Relaxed structures: GaBP2

In GaBP2, every Ga atom was replaced by Al, In or Sb. Each began in the structure of GaBP2, and the atoms and the lattice relaxed within its symmetry.

GaBP2 (P3m1), relaxed in vdW-DF-C09 (SIESTA):
{"group": "P3m1", "cell": {"a": 3.521, "c": 5.964}, "sites": [["B", "1a", 0, 0, 0.5038], ["Ga", "1c", "2/3", "1/3", 0.0066], ["P", "1a", 0, 0, 0.8385], ["P", "1c", "2/3", "1/3", 0.4011]]}

InBP2 (P3m1), relaxed in LDA (GPAW):
{"group": "P3m1", "cell": {"a": 3.571, "c": 6.258}, "sites": [["B", "1a", 0, 0, 0.5059], ["In", "1c", "2/3", "1/3", 0.0158], ["P", "1a", 0, 0, 0.8158], ["P", "1c", "2/3", "1/3", 0.4125]]}

SbBP2 (P3m1), unstable to distortion according to a learned potential, relaxed in r2SCAN (VASP):
{"group": "P3m1", "cell": {"a": 3.162, "c": 8.4}, "sites": [["B", "1a", 0, 0, 0.496], ["P", "1a", 0, 0, 0.7268], ["P", "1c", "2/3", "1/3", 0.4179], ["Sb", "1c", "2/3", "1/3", 0.1093]]}

SbBP2 (P3m1), unstable to distortion according to a learned potential, relaxed in PBEsol (VASP):
{"group": "P3m1", "cell": {"a": 3.136, "c": 8.099}, "sites": [["B", "1a", 0, 0, 0.4988], ["P", "1a", 0, 0, 0.7386], ["P", "1c", "2/3", "1/3", 0.4172], ["Sb", "1c", "2/3", "1/3", 0.0954]]}

SbBP2 (P3m1), unstable to distortion according to a learned potential, relaxed in LDA (GPAW):
{"group": "P3m1", "cell": {"a": 3.115, "c": 8.048}, "sites": [["B", "1a", 0, 0, 0.4985], ["P", "1a", 0, 0, 0.7386], ["P", "1c", "2/3", "1/3", 0.417], ["Sb", "1c", "2/3", "1/3", 0.096]]}

SbBP2 (P3m1), unstable to distortion according to a learned potential, relaxed in vdW-DF-C09 (SIESTA):
{"group": "P3m1", "cell": {"a": 3.175, "c": 8.205}, "sites": [["B", "1a", 0, 0, 0.4984], ["P", "1a", 0, 0, 0.7388], ["P", "1c", "2/3", "1/3", 0.4164], ["Sb", "1c", "2/3", "1/3", 0.0964]]}

AlBP2 (P3m1), held on the lattice of GaBP2, relaxed in r2SCAN (VASP):
{"group": "P3m1", "cell": {"a": 3.507, "c": 5.92}, "sites": [["Al", "1c", "2/3", "1/3", 0.0049], ["B", "1a", 0, 0, 0.5053], ["P", "1a", 0, 0, 0.8382], ["P", "1c", "2/3", "1/3", 0.4016]]}

AlBP2 (P3m1), held on the lattice of GaBP2, relaxed in LDA (GPAW):
{"group": "P3m1", "cell": {"a": 3.478, "c": 5.909}, "sites": [["Al", "1c", "2/3", "1/3", 0.0065], ["B", "1a", 0, 0, 0.5043], ["P", "1a", 0, 0, 0.8358], ["P", "1c", "2/3", "1/3", 0.4034]]}
